Relaxed structures: Ba3Ag8Ga3

In Ba3Ag8Ga3, one Ba atom in 6 (17-fold site) was replaced by Ca or La. All runs used one cell of 28 atoms, in which the atoms and the lattice relaxed.

Ba3Ag8Ga3 (P-1), relaxed in r2SCAN:
{"group": "P-1", "cell": {"a": 4.738, "b": 8.917, "c": 9.092, "alpha": 66.19, "beta": 74.91, "gamma": 74.62}, "sites": [["Ag", "2i", 0.1095, 0.1751, 0.6069], ["Ag", "2i", 0.133, 0.5774, 0.1574], ["Ag", "2i", 0.353, 0.0187, 0.2747], ["Ag", "2i", 0.4886, 0.3237, 0.6988], ["Ba", "1a", 0, 0, 0], ["Ba", "2i", 0.295, 0.7246, 0.686], ["Ga", "1g", 0, 0.5, 0.5], ["Ga", "2i", 0.3278, 0.3343, 0.0081]]}

Ba3Ag8Ga3 (P-1), relaxed in PBEsol:
{"group": "P-1", "cell": {"a": 4.739, "b": 8.721, "c": 8.732, "alpha": 67.76, "beta": 74.33, "gamma": 74.26}, "sites": [["Ag", "2i", 0.1197, 0.5924, 0.1687], ["Ag", "2i", 0.1284, 0.1587, 0.5842], ["Ag", "2i", 0.3385, 0.2969, 0.0259], ["Ag", "2i", 0.4951, 0.6985, 0.311], ["Ba", "1a", 0, 0, 0], ["Ba", "2i", 0.2966, 0.6962, 0.711], ["Ga", "1g", 0, 0.5, 0.5], ["Ga", "2i", 0.33, 0.0124, 0.3269]]}

Ba3Ag8Ga3 (P-1), relaxed in HSE06:
{"group": "P-1", "cell": {"a": 4.811, "b": 8.964, "c": 9.116, "alpha": 66.26, "beta": 74.72, "gamma": 74.47}, "sites": [["Ag", "2i", 0.113, 0.1738, 0.6014], ["Ag", "2i", 0.1313, 0.5776, 0.1603], ["Ag", "2i", 0.3488, 0.0224, 0.2793], ["Ag", "2i", 0.4906, 0.3201, 0.6986], ["Ba", "1a", 0, 0, 0], ["Ba", "2i", 0.2957, 0.7196, 0.6899], ["Ga", "1g", 0, 0.5, 0.5], ["Ga", "2i", 0.3274, 0.3352, 0.0079]]}

Ca substituting for Ba (17-fold site) in Ba3Ag8Ga3 (P-1), 1 in 6, relaxed in r2SCAN:
28
Lattice="-2.8991 -2.3847 -7.995 -8.471 2.3745 0.1123 0.0032 9.5092 0.0077" pbc="T T T"
Ga -8.559 7.223 -7.758
Ga -8.538 2.266 -7.71
Ag -6.012 2.336 -6.634
Ag -6.031 7.155 -6.647
Ag -4.541 4.742 -5.714
Ag -4.71 -0.015 -5.508
Ag -10.227 2.281 -5.475
Ba -7.984 4.737 -5.455
Ag -10.17 7.219 -5.497
Ca -7.956 9.511 -5.408
Ag -3.107 2.373 -4.773
Ag -3.148 7.12 -4.735
Ga -5.674 2.192 -3.945
Ga -5.691 7.28 -3.922
Ag -8.205 2.343 -3.214
Ag -8.215 7.159 -3.245
Ba -3.431 4.749 -2.459
Ag -1.076 7.108 -2.497
Ba -3.304 -0.003 -2.38
Ag -1.1 2.404 -2.447
Ag -6.676 9.486 -2.347
Ag -6.789 4.794 -2.171
Ag -5.445 2.377 -1.203
Ag -5.383 7.14 -1.102
Ga -2.811 7.1 -0.083
Ba -0.027 0.021 -0.01
Ga -2.931 2.393 -0.005
Ba -0.027 4.749 -0.029

Ca substituting for Ba (17-fold site) in Ba3Ag8Ga3 (P-1), 1 in 6, relaxed in PBEsol:
28
Lattice="-2.8961 -2.3515 -7.8376 -8.3582 2.3454 0.0712 0.0037 9.3949 0.0019" pbc="T T T"
Ga -8.49 7.122 -7.656
Ga -8.487 2.262 -7.625
Ag -5.973 2.315 -6.514
Ag -5.979 7.072 -6.52
Ag -4.59 4.691 -5.482
Ag -4.688 -0.005 -5.365
Ag -10.133 2.264 -5.43
Ba -7.972 4.688 -5.419
Ag -10.096 7.126 -5.443
Ca -7.91 9.395 -5.362
Ag -3.074 2.346 -4.667
Ag -3.106 7.042 -4.628
Ga -5.603 2.291 -3.867
Ga -5.619 7.092 -3.86
Ag -8.131 2.314 -3.223
Ag -8.132 7.072 -3.237
Ag -1.073 2.362 -2.354
Ba -3.319 4.692 -2.379
Ag -1.07 7.033 -2.428
Ag -6.589 9.38 -2.384
Ba -3.257 0.001 -2.334
Ag -6.639 4.715 -2.297
Ag -5.359 2.347 -1.192
Ag -5.316 7.047 -1.132
Ga -2.753 7.032 -0.071
Ba -0.029 0.006 -0.017
Ga -2.844 2.354 -0.019
Ba -0.023 4.698 -0.033

Ca substituting for Ba (17-fold site) in Ba3Ag8Ga3 (P-1), 1 in 6, relaxed in HSE06:
28
Lattice="-2.9951 -2.4082 -8.0819 -8.5335 2.3906 0.0367 0.0107 9.6003 0.0059" pbc="T T T"
Ga -8.657 2.284 -7.881
Ga -8.671 7.29 -7.912
Ag -6.136 2.352 -6.722
Ag -6.147 7.223 -6.741
Ag -4.68 4.789 -5.737
Ag -10.31 7.278 -5.652
Ag -4.821 -0.019 -5.576
Ag -10.355 2.297 -5.634
Ba -8.127 4.778 -5.589
Ca -8.069 9.594 -5.518
Ag -3.172 2.394 -4.829
Ag -3.201 7.191 -4.787
Ga -5.74 2.278 -4.024
Ga -5.756 7.286 -4.005
Ag -8.299 7.218 -3.351
Ag -8.295 2.358 -3.328
Ba -3.434 4.797 -2.491
Ag -1.099 7.18 -2.493
Ba -3.355 -0.007 -2.433
Ag -1.116 2.417 -2.42
Ag -6.727 9.571 -2.444
Ag -6.811 4.832 -2.324
Ag -5.484 2.395 -1.292
Ag -5.416 7.203 -1.176
Ga -2.833 7.176 -0.088
Ba -0.02 0.015 -0.005
Ga -2.971 2.409 -0.03
Ba -0.027 4.798 -0.025

La substituting for Ba (17-fold site) in Ba3Ag8Ga3 (P-1), 1 in 6, relaxed in r2SCAN:
28
Lattice="-2.8724 -2.3927 -7.9713 -8.4951 2.3882 0.1481 0.0048 9.5699 -0.0015" pbc="T T T"
Ga -8.545 7.242 -7.717
Ga -8.524 2.32 -7.65
Ag -5.988 7.177 -6.662
Ag -5.95 2.391 -6.619
Ag -4.484 4.802 -5.74
Ag -4.638 -0.01 -5.54
Ag -10.245 2.344 -5.407
Ba -7.93 4.776 -5.394
Ag -10.174 7.226 -5.399
La -7.937 9.573 -5.444
Ag -3.154 2.405 -4.745
Ag -3.119 7.166 -4.725
Ga -5.717 2.12 -3.896
Ga -5.682 7.427 -3.944
Ag -8.241 2.385 -3.156
Ag -8.196 7.172 -3.174
Ag -1.072 7.139 -2.511
Ba -3.327 -0.01 -2.373
Ag -1.146 2.433 -2.404
Ba -3.485 4.788 -2.443
Ag -6.694 9.548 -2.29
Ag -6.872 4.792 -2.056
Ag -5.448 2.39 -1.143
Ag -5.423 7.17 -1.101
Ga -2.807 7.144 -0.109
Ba -0.027 0.002 -0.017
Ga -2.872 2.417 -0.035
Ba -0.015 4.804 -0.03

La substituting for Ba (17-fold site) in Ba3Ag8Ga3 (P-1), 1 in 6, relaxed in PBEsol:
28
Lattice="-2.8565 -2.3628 -7.8203 -8.3698 2.358 0.1171 0.0043 9.4473 -0.0004" pbc="T T T"
Ga -8.446 2.298 -7.555
Ga -8.453 7.142 -7.603
Ag -5.891 2.358 -6.498
Ag -5.921 7.087 -6.523
Ag -4.508 4.736 -5.523
Ag -4.607 -0.009 -5.39
Ba -7.891 4.716 -5.354
La -7.868 9.45 -5.369
Ag -10.119 2.314 -5.348
Ag -10.065 7.132 -5.346
Ag -3.096 2.372 -4.642
Ag -3.071 7.076 -4.619
Ga -5.602 7.222 -3.861
Ga -5.627 2.209 -3.832
Ag -8.11 7.084 -3.157
Ag -8.141 2.352 -3.142
Ba -3.37 4.721 -2.363
Ag -1.069 7.06 -2.434
Ba -3.277 -0.005 -2.325
Ag -1.118 2.385 -2.34
Ag -6.602 9.433 -2.313
Ag -6.711 4.73 -2.163
Ag -5.372 2.361 -1.143
Ag -5.345 7.077 -1.122
Ga -2.749 7.066 -0.098
Ga -2.809 2.375 -0.037
Ba -0.012 4.738 -0.03
Ba -0.028 9.445 -0.019

La substituting for Ba (17-fold site) in Ba3Ag8Ga3 (P-1), 1 in 6, relaxed in HSE06:
28
Lattice="-2.9286 -2.4203 -8.0305 -8.5561 2.4139 0.1118 0.0051 9.6738 0.0004" pbc="T T T"
Ga -8.617 7.331 -7.798
Ga -8.601 2.335 -7.733
Ag -6.025 2.419 -6.674
Ag -6.06 7.249 -6.712
Ag -4.55 4.849 -5.783
Ag -4.698 -0.01 -5.595
La -8.007 0.003 -5.513
Ag -10.329 2.358 -5.48
Ba -8.015 4.825 -5.468
Ag -10.262 7.31 -5.471
Ag -3.203 2.43 -4.781
Ag -3.178 7.239 -4.76
Ga -5.745 7.522 -3.984
Ga -5.776 2.123 -3.945
Ag -8.307 2.414 -3.217
Ag -8.268 7.247 -3.238
Ba -3.522 4.841 -2.465
Ag -1.105 7.219 -2.542
Ba -3.371 -0.013 -2.4
Ag -1.177 2.456 -2.4
Ag -6.75 9.649 -2.328
Ag -6.927 4.85 -2.103
Ag -5.491 2.419 -1.195
Ag -5.462 7.244 -1.136
Ga -2.834 7.225 -0.118
Ba -0.02 0 -0.015
Ga -2.918 2.44 -0.048
Ba -0.02 4.865 -0.033
